Relaxed structures: BaAgF6

Films of BaAgF6 with (010) faces were cut to different thicknesses. Each has the bulk's composition, and bare surfaces. Indices refer to the conventional cell of the ordered crystal (C2/m). On the hexagonal axes of the simpler crystal in which Ag and Ba aren't told apart, (010) is of the type {11-20}. The in-plane lattice was held at the bulk's, and all atoms relaxed.

BaAgF6 (C2/m), relaxed in r2SCAN+D3(BJ) (our DFT code):
{"group": "C2/m", "cell": {"a": 6.622, "b": 7.616, "c": 4.798, "beta": 103.33}, "sites": [["Ag", "2a", 0, 0, 0], ["Ba", "2d", 0, 0.5, 0.5], ["F", "4i", 0.1963, 0.5, 0.0615], ["F", "8j", 0.1094, 0.1731, 0.2881]]}

The (010) surface of BaAgF6 (C2/m), 3.8 Å film, relaxed in r2SCAN (our DFT code):
8
Lattice="4.8174 0.0016 0 -1.5288 6.4576 0 0 0 15.6364" pbc="T T F"
F 2.909 2.402 6.507
F 0.379 4.057 6.507
Ba 2.409 0.001 7.818
F 0.081 1.258 7.818
Ag -0.764 3.229 7.818
F 3.207 5.201 7.818
F 2.909 2.402 9.13
F 0.379 4.057 9.13

The (010) surface of BaAgF6 (C2/m), 3.8 Å film, relaxed in PBEsol (our DFT code):
8
Lattice="4.8068 0.0001 0 -1.5275 6.3935 0 0 0 15.6364" pbc="T T F"
F 2.906 2.359 6.506
F 0.373 4.034 6.506
Ba 2.403 0 7.818
F 0.079 1.222 7.818
Ag -0.764 3.197 7.818
F 3.201 5.172 7.818
F 2.906 2.359 9.131
F 0.373 4.034 9.131

The (010) surface of BaAgF6 (C2/m), 3.8 Å film, relaxed in r2SCAN+D3(BJ) (our DFT code):
8
Lattice="4.7997 -0.0007 0 -1.5262 6.4428 0 0 0 15.6364" pbc="T T F"
F 2.893 2.395 6.505
F 0.381 4.047 6.505
Ba 2.4 0 7.818
F 0.083 1.256 7.818
Ag -0.763 3.221 7.818
F 3.191 5.186 7.818
F 2.893 2.395 9.131
F 0.381 4.047 9.131

The (010) surface of BaAgF6 (C2/m), 3.8 Å film, relaxed in LDA (SIESTA):
8
Lattice="4.8443 0.0461 0 -1.4776 6.158 0 0 0 15.6364" pbc="T T F"
F 2.918 2.33 6.518
F 0.449 3.875 6.518
Ba 2.422 0.023 7.818
F 0.052 1.121 7.818
Ag -0.739 3.079 7.818
F 3.315 5.083 7.818
F 2.918 2.33 9.118
F 0.449 3.875 9.118

The (010) surface of BaAgF6 (C2/m), 7.7 Å film, relaxed in r2SCAN (our DFT code):
16
Lattice="4.8174 0.0016 0 -1.5288 6.4576 0 0 0 19.4723" pbc="T T F"
F 2.873 2.468 6.47
F 0.416 3.991 6.47
F 0.028 1.257 7.75
F 3.261 5.202 7.75
Ag -0.764 3.229 7.761
Ba 2.409 0.001 7.968
F 2.858 2.499 9.11
F 0.43 3.96 9.11
F 1.195 0.731 10.362
F 2.094 5.728 10.362
Ba 1.644 3.23 11.505
Ag 0 0 11.711
F 4.025 1.973 11.722
F -0.737 4.486 11.722
F 1.18 0.763 13.003
F 2.109 5.697 13.003

The (010) surface of BaAgF6 (C2/m), 7.7 Å film, relaxed in PBEsol (our DFT code):
16
Lattice="4.8068 0.0001 0 -1.5275 6.3935 0 0 0 19.4723" pbc="T T F"
F 2.867 2.425 6.466
F 0.413 3.969 6.466
F 0.021 1.219 7.746
F 3.259 5.175 7.746
Ag -0.764 3.197 7.757
Ba 2.403 0 7.973
F 2.85 2.462 9.105
F 0.429 3.932 9.105
F 1.193 0.735 10.367
F 2.086 5.659 10.367
Ba 1.64 3.197 11.499
Ag 0 0 11.715
F 4.022 1.978 11.726
F -0.743 4.415 11.726
F 1.177 0.772 13.006
F 2.103 5.622 13.006

The (010) surface of BaAgF6 (C2/m), 7.7 Å film, relaxed in r2SCAN+D3(BJ) (our DFT code):
16
Lattice="4.7997 -0.0007 0 -1.5262 6.4428 0 0 0 19.4723" pbc="T T F"
F 2.858 2.458 6.475
F 0.416 3.984 6.475
F 0.031 1.256 7.755
Ag -0.763 3.221 7.767
F 3.242 5.187 7.755
Ba 2.4 0 7.967
F 2.845 2.489 9.117
F 0.429 3.953 9.117
F 1.192 0.731 10.356
F 2.082 5.711 10.356
Ba 1.637 3.221 11.506
Ag 0 0 11.705
F 4.005 1.965 11.718
F -0.732 4.477 11.718
F 1.179 0.763 12.998
F 2.094 5.679 12.998

The (010) surface of BaAgF6 (C2/m), 7.7 Å film, relaxed in LDA (SIESTA):
16
Lattice="4.8443 0.0461 0 -1.4776 6.158 0 0 0 19.4723" pbc="T T F"
F 2.876 2.384 6.59
F 0.491 3.82 6.59
F 0.005 1.129 7.828
F 3.362 5.076 7.828
Ag -0.739 3.079 7.872
Ba 2.422 0.023 7.974
F 2.874 2.391 9.2
F 0.493 3.813 9.2
F 1.232 0.734 10.272
F 2.135 5.47 10.272
Ba 1.683 3.102 11.498
Ag 0 0 11.6
F 4.1 1.997 11.644
F -0.734 4.208 11.644
F 1.229 0.741 12.882
F 2.137 5.463 12.882

The (010) surface of BaAgF6 (C2/m), 11.5 Å film, relaxed in r2SCAN (our DFT code):
24
Lattice="4.8174 0.0016 0 -1.5288 6.4576 0 0 0 23.3081" pbc="T T F"
F 2.872 2.468 6.481
F 0.416 3.991 6.481
F 0.028 1.267 7.75
Ag -0.764 3.229 7.777
F 3.261 5.192 7.75
Ba 2.409 0.001 7.933
F 2.855 2.496 9.114
F 0.434 3.963 9.114
F 1.213 0.708 10.331
F 2.076 5.751 10.331
Ag 0 0 11.654
F 4.057 1.981 11.654
Ba 1.644 3.23 11.654
F -0.769 4.478 11.654
F 1.213 0.708 12.977
F 2.076 5.751 12.977
F 2.855 2.496 14.194
F 0.434 3.963 14.194
Ba 2.409 0.001 15.376
Ag -0.764 3.229 15.532
F 0.028 1.267 15.558
F 3.261 5.192 15.558
F 2.872 2.468 16.827
F 0.416 3.991 16.827

The (010) surface of BaAgF6 (C2/m), 11.5 Å film, relaxed in PBEsol (our DFT code):
24
Lattice="4.8068 0.0001 0 -1.5275 6.3935 0 0 0 23.3081" pbc="T T F"
F 2.866 2.424 6.467
F 0.413 3.969 6.467
F 0.021 1.231 7.738
F 3.258 5.163 7.738
Ag -0.764 3.197 7.762
Ba 2.403 0 7.938
F 2.847 2.458 9.099
F 0.432 3.936 9.099
F 1.213 0.718 10.332
F 2.067 5.676 10.332
Ag 0 0 11.654
F 4.053 1.982 11.654
Ba 1.64 3.197 11.654
F -0.773 4.412 11.654
F 1.213 0.718 12.977
F 2.067 5.676 12.977
F 2.847 2.458 14.209
F 0.432 3.936 14.209
Ba 2.403 0 15.37
Ag -0.764 3.197 15.546
F 0.021 1.231 15.571
F 3.258 5.163 15.571
F 2.866 2.424 16.841
F 0.413 3.969 16.841

The (010) surface of BaAgF6 (C2/m), 11.5 Å film, relaxed in r2SCAN+D3(BJ) (our DFT code):
24
Lattice="4.7997 -0.0007 0 -1.5262 6.4428 0 0 0 23.3081" pbc="T T F"
F 2.856 2.458 6.497
F 0.417 3.984 6.497
F 0.032 1.265 7.767
Ag -0.763 3.221 7.794
F 3.242 5.177 7.767
Ba 2.4 0 7.942
F 2.84 2.486 9.132
F 0.433 3.956 9.132
F 1.209 0.71 10.332
F 2.064 5.732 10.332
Ag 0 0 11.654
F 4.035 1.973 11.654
Ba 1.637 3.221 11.654
F -0.762 4.469 11.654
F 1.209 0.71 12.977
F 2.064 5.732 12.977
F 2.84 2.486 14.177
F 0.433 3.956 14.177
Ba 2.4 0 15.366
F 0.032 1.265 15.542
Ag -0.763 3.221 15.514
F 3.242 5.177 15.542
F 2.856 2.458 16.811
F 0.417 3.984 16.811

The (010) surface of BaAgF6 (C2/m), 11.5 Å film, relaxed in LDA (SIESTA):
24
Lattice="4.8443 0.0461 0 -1.4776 6.158 0 0 0 23.3081" pbc="T T F"
F 2.87 2.387 6.671
F 0.496 3.817 6.671
F -0.001 1.149 7.906
F 3.368 5.055 7.906
Ag -0.739 3.079 7.954
Ba 2.422 0.023 8.063
F 2.871 2.395 9.277
F 0.496 3.809 9.277
F 1.281 0.772 10.326
F 2.086 5.432 10.326
Ag 0 0 11.654
F 4.114 1.909 11.654
Ba 1.683 3.102 11.654
F -0.747 4.295 11.654
F 1.281 0.772 12.982
F 2.086 5.432 12.982
F 2.871 2.395 14.032
F 0.496 3.809 14.032
Ba 2.422 0.023 15.245
F -0.001 1.149 15.402
Ag -0.739 3.079 15.354
F 3.368 5.055 15.402
F 2.87 2.387 16.637
F 0.496 3.817 16.637
